Relaxed structures: Y5Bi4Se

One point defect at a time was put into Y5Bi4Se: Y vacancy (next to 4 Bi and 2 Se); Y vacancy (next to 5 Bi and 1 Se). The perfect cell has 30 atoms. Its lattice was held, and the atoms relaxed.

Y5Bi4Se (I4/m), relaxed in PBEsol:
{"group": "I4/m", "cell": {"a": 9.69, "c": 6.158}, "sites": [["Bi", "8h", 0.095, 0.6978, 0], ["Se", "2b", 0, 0, 0.5], ["Y", "2a", 0, 0, 0], ["Y", "8h", 0.0996, 0.7116, 0.5]]}

A neutral Y vacancy (next to 4 Bi and 2 Se) in Y5Bi4Se (I4/m), 30-atom cell, relaxed in r2SCAN:
{"group": "I4/m", "cell": {"a": 9.822, "c": 18.717}, "sites": [["Bi", "8h", 0.0977, 0.2895, 0], ["Bi", "16i", 0.096, 0.3018, 0.3327], ["Se", "2b", 0, 0, 0.5], ["Se", "4e", 0, 0, 0.1793], ["Y", "4e", 0, 0, 0.335], ["Y", "8h", 0.0971, 0.2978, 0.5], ["Y", "16i", 0.099, 0.2883, 0.1641]]}

A neutral Y vacancy (next to 4 Bi and 2 Se) in Y5Bi4Se (I4/m), 30-atom cell, relaxed in PBEsol:
{"group": "I4/m", "cell": {"a": 9.69, "c": 18.475}, "sites": [["Bi", "8h", 0.0959, 0.2844, 0], ["Bi", "16i", 0.0946, 0.3029, 0.3329], ["Se", "2b", 0, 0, 0.5], ["Se", "4e", 0, 0, 0.1782], ["Y", "4e", 0, 0, 0.3356], ["Y", "8h", 0.0947, 0.2957, 0.5], ["Y", "16i", 0.0993, 0.2862, 0.1648]]}

A neutral Y vacancy (next to 5 Bi and 1 Se) in Y5Bi4Se (I4/m), 30-atom cell, relaxed in r2SCAN:
29
Lattice="-9.8219 0 0 0 -9.8219 0 4.9109 -4.9109 9.3586" pbc="T T T"
Y -0.019 -9.8 0
Bi -3.026 -8.846 0
Bi -8.808 -6.899 0
Y -2.03 -5.92 0
Se -4.852 -4.775 0
Y -7.755 -3.964 0
Bi -0.946 -2.956 0
Y -3.952 -1.999 0
Bi -6.884 -0.906 0
Bi -5.865 -7.87 3.04
Y -4.92 -4.957 3.022
Y -6.95 -10.776 3.077
Se -0.005 -9.827 3.126
Y -2.902 -8.851 3.082
Y 0.999 -6.972 3.076
Bi -1.959 -5.874 3.132
Bi -7.853 -3.965 3.131
Bi -3.967 -1.981 3.137
Y -0.974 -2.874 3.155
Bi 2.952 -10.785 6.226
Bi -2.942 -8.876 6.228
Y -5.885 -7.785 6.203
Bi 0.944 -6.892 6.221
Se -4.916 -4.917 6.232
Bi -0.954 -12.781 6.318
Y -3.912 -11.883 6.283
Y -0.009 -9.868 6.336
Y -2.039 -5.865 6.281
Y 2.009 -3.94 6.276

A neutral Y vacancy (next to 5 Bi and 1 Se) in Y5Bi4Se (I4/m), 30-atom cell, relaxed in PBEsol:
29
Lattice="-9.6905 0 0 0 -9.6905 0 4.8452 -4.8452 9.2376" pbc="T T T"
Y -0.046 -9.662 0
Bi -3.056 -8.723 0
Bi -8.647 -6.809 0
Y -2.02 -5.836 0
Se -4.789 -4.752 0
Y -7.61 -3.894 0
Bi -0.914 -2.927 0
Y -3.897 -2.011 0
Bi -6.772 -0.826 0
Bi -5.776 -7.778 2.937
Y 0.979 -6.903 3.046
Y -4.852 -4.883 3.009
Y -6.886 -10.641 3.052
Se -0.011 -9.698 3.092
Y -2.826 -8.735 3.053
Bi -1.918 -5.781 3.088
Bi -7.765 -3.923 3.086
Y -0.962 -2.811 3.133
Bi -3.923 -1.942 3.094
Bi 2.928 -10.627 6.15
Y -5.807 -7.656 6.104
Bi 0.922 -6.788 6.144
Se -4.856 -4.853 6.146
Y -3.866 -11.749 6.191
Y -0.007 -9.728 6.228
Bi -2.919 -8.769 6.152
Y -2.041 -5.796 6.186
Y 2.019 -3.889 6.184
Bi -0.931 -12.623 6.301
